Relaxed structures: V5Ni

In V5Ni, one V atom in 20 (site 1 of 3) was replaced by Cr or Ta. All runs used one cell of 24 atoms, in which the atoms and the lattice relaxed.

V5Ni (C2/m), relaxed in r2SCAN:
{"group": "C2/m", "cell": {"a": 4.227, "b": 12.084, "c": 2.98, "beta": 90.14}, "sites": [["Ni", "2d", 0, 0.5, 0.5], ["V", "2a", 0, 0, 0], ["V", "4g", 0, 0.3312, 0], ["V", "4h", 0, 0.1632, 0.5]]}

V5Ni (C2/m), relaxed in PBEsol:
{"group": "C2/m", "cell": {"a": 4.176, "b": 12.049, "c": 2.964, "beta": 90.05}, "sites": [["Ni", "2d", 0, 0.5, 0.5], ["V", "2a", 0, 0, 0], ["V", "4g", 0, 0.3312, 0], ["V", "4h", 0, 0.163, 0.5]]}

Cr substituting for V (site 1 of 3) in V5Ni (C2/m), 1 in 20, relaxed in r2SCAN:
{"group": "C2/m", "cell": {"a": 7.319, "b": 12.034, "c": 7.311, "beta": 109.98}, "sites": [["Cr", "2a", 0, 0, 0], ["Ni", "4i", 0.1346, 0, 0.366], ["Ni", "4i", 0.1358, 0.5, 0.8642], ["V", "2d", 0, 0.5, 0.5], ["V", "4g", 0, 0.3358, 0], ["V", "4h", 0, 0.1642, 0.5], ["V", "4i", 0.2497, 0.5, 0.2478], ["V", "8j", 0.1232, 0.161, 0.8778], ["V", "8j", 0.124, 0.3365, 0.3747], ["V", "8j", 0.2495, 0.1708, 0.2503]]}

Cr substituting for V (site 1 of 3) in V5Ni (C2/m), 1 in 20, relaxed in PBEsol:
{"group": "C2/m", "cell": {"a": 7.257, "b": 11.999, "c": 7.254, "beta": 110.1}, "sites": [["Cr", "2a", 0, 0, 0], ["Ni", "4i", 0.1336, 0, 0.3666], ["Ni", "4i", 0.1347, 0.5, 0.8653], ["V", "2d", 0, 0.5, 0.5], ["V", "4g", 0, 0.335, 0], ["V", "4h", 0, 0.1649, 0.5], ["V", "4i", 0.2497, 0.5, 0.2481], ["V", "8j", 0.1234, 0.1611, 0.8774], ["V", "8j", 0.1241, 0.3367, 0.3748], ["V", "8j", 0.2495, 0.1708, 0.2501]]}

Cr substituting for V (site 1 of 3) in V5Ni (C2/m), 1 in 20, relaxed in HSE06:
{"group": "C2/m", "cell": {"a": 7.307, "b": 11.819, "c": 7.284, "beta": 108.14}, "sites": [["Cr", "2a", 0, 0, 0], ["Ni", "4i", 0.1213, 0, 0.3803], ["Ni", "4i", 0.132, 0.5, 0.8679], ["V", "2d", 0, 0.5, 0.5], ["V", "4g", 0, 0.3295, 0], ["V", "4h", 0, 0.1718, 0.5], ["V", "4i", 0.2489, 0.5, 0.245], ["V", "8j", 0.1242, 0.3357, 0.3723], ["V", "8j", 0.1247, 0.1624, 0.8795], ["V", "8j", 0.2481, 0.1692, 0.253]]}

Ta substituting for V (site 1 of 3) in V5Ni (C2/m), 1 in 20, relaxed in r2SCAN:
{"group": "C2/m", "cell": {"a": 7.361, "b": 12.193, "c": 7.354, "beta": 110.22}, "sites": [["Ni", "4i", 0.1111, 0.5, 0.8847], ["Ni", "4i", 0.1152, 0, 0.3887], ["Ta", "2a", 0, 0, 0], ["V", "2d", 0, 0.5, 0.5], ["V", "4g", 0, 0.3291, 0], ["V", "4h", 0, 0.172, 0.5], ["V", "4i", 0.2493, 0, 0.7495], ["V", "8j", 0.1255, 0.3377, 0.3754], ["V", "8j", 0.1291, 0.1675, 0.87], ["V", "8j", 0.2488, 0.3348, 0.7478]]}

Ta substituting for V (site 1 of 3) in V5Ni (C2/m), 1 in 20, relaxed in PBEsol:
{"group": "C2/m", "cell": {"a": 7.301, "b": 12.14, "c": 7.301, "beta": 110.28}, "sites": [["Ni", "4i", 0.1112, 0.5, 0.8837], ["Ni", "4i", 0.1162, 0, 0.3887], ["Ta", "2a", 0, 0, 0], ["V", "2d", 0, 0.5, 0.5], ["V", "4g", 0, 0.329, 0], ["V", "4h", 0, 0.1721, 0.5], ["V", "4i", 0.2492, 0, 0.7499], ["V", "8j", 0.1256, 0.3377, 0.3754], ["V", "8j", 0.129, 0.1673, 0.8701], ["V", "8j", 0.2488, 0.3344, 0.7477]]}

Ta substituting for V (site 1 of 3) in V5Ni (C2/m), 1 in 20, relaxed in HSE06:
{"group": "C2/m", "cell": {"a": 7.33, "b": 11.983, "c": 7.333, "beta": 108.08}, "sites": [["Ni", "4i", 0.1176, 0.5, 0.878], ["Ni", "4i", 0.1221, 0, 0.3821], ["Ta", "2a", 0, 0, 0], ["V", "2d", 0, 0.5, 0.5], ["V", "4g", 0, 0.329, 0], ["V", "4h", 0, 0.1732, 0.5], ["V", "4i", 0.2498, 0.5, 0.2524], ["V", "8j", 0.1247, 0.3369, 0.3765], ["V", "8j", 0.1288, 0.1692, 0.8696], ["V", "8j", 0.2494, 0.3286, 0.7485]]}
